Relaxed structures: Ga3AlP3Sb

In Ga3AlP3Sb, every Ga atom was replaced by B or In. Each began in the structure of Ga3AlP3Sb, and the atoms and the lattice relaxed within its symmetry.

Ga3AlP3Sb (Amm2), relaxed in LDA (CP2K):
{"group": "Amm2", "cell": {"a": 3.939, "b": 7.898, "c": 11.165}, "sites": [["Al", "2b", 0.5, 0, 0.0166], ["Ga", "2b", 0.5, 0, 0.4974], ["Ga", "4d", 0, 0.238, 0.2437], ["P", "2a", 0, 0, 0.373], ["P", "4e", 0.5, 0.2482, 0.625], ["Sb", "2a", 0, 0, 0.8755]]}

In3AlP3Sb (Amm2), relaxed in PBE (VASP):
{"group": "Amm2", "cell": {"a": 4.266, "b": 8.477, "c": 12.046}, "sites": [["Al", "2b", 0.5, 0, 0.015], ["In", "2b", 0.5, 0, 0.4981], ["In", "4d", 0, 0.2383, 0.2434], ["P", "2a", 0, 0, 0.3752], ["P", "4e", 0.5, 0.2402, 0.12], ["Sb", "2a", 0, 0, 0.8849]]}

In3AlP3Sb (Amm2), relaxed in LDA (CP2K):
{"group": "Amm2", "cell": {"a": 4.181, "b": 8.312, "c": 11.792}, "sites": [["Al", "2b", 0.5, 0, 0.0139], ["In", "2b", 0.5, 0, 0.4987], ["In", "4d", 0, 0.2386, 0.2436], ["P", "2a", 0, 0, 0.3755], ["P", "4e", 0.5, 0.2408, 0.1201], ["Sb", "2a", 0, 0, 0.8845]]}

In3AlP3Sb (Amm2), held on the lattice of Ga3AlP3Sb, relaxed in PBE (VASP):
{"group": "Amm2", "cell": {"a": 4.019, "b": 8.057, "c": 11.402}, "sites": [["Al", "2b", 0.5, 0, 0.0176], ["In", "2b", 0.5, 0, 0.4978], ["In", "4d", 0, 0.2399, 0.2431], ["P", "2a", 0, 0, 0.3743], ["P", "4e", 0.5, 0.2438, 0.1191], ["Sb", "2a", 0, 0, 0.8859]]}
